Relaxed structures: Nb3Ga

Superlattices of Nb3Ga and Nb3Sb were built with (001) interfaces. Each has n planes of Ga and then n of Sb, and n was varied. Each stands free: its atoms and lattice relaxed, so the two kinds of layer share one in-plane lattice. The two pure crystals are given unstrained, in the same structure.

Nb6GaSb (Pm-3), 1 + 1 superlattice, relaxed in PBE (VASP):
{"group": "Pm-3", "cell": {"a": 5.241}, "sites": [["Ga", "1a", 0, 0, 0], ["Nb", "6g", 0, 0.2495, 0.5], ["Sb", "1b", 0.5, 0.5, 0.5]]}

Nb6GaSb (Pm-3), 1 + 1 superlattice, relaxed in PW91 (GPAW):
{"group": "Pm-3", "cell": {"a": 5.237}, "sites": [["Ga", "1a", 0, 0, 0], ["Nb", "6g", 0, 0.2487, 0.5], ["Sb", "1b", 0.5, 0.5, 0.5]]}
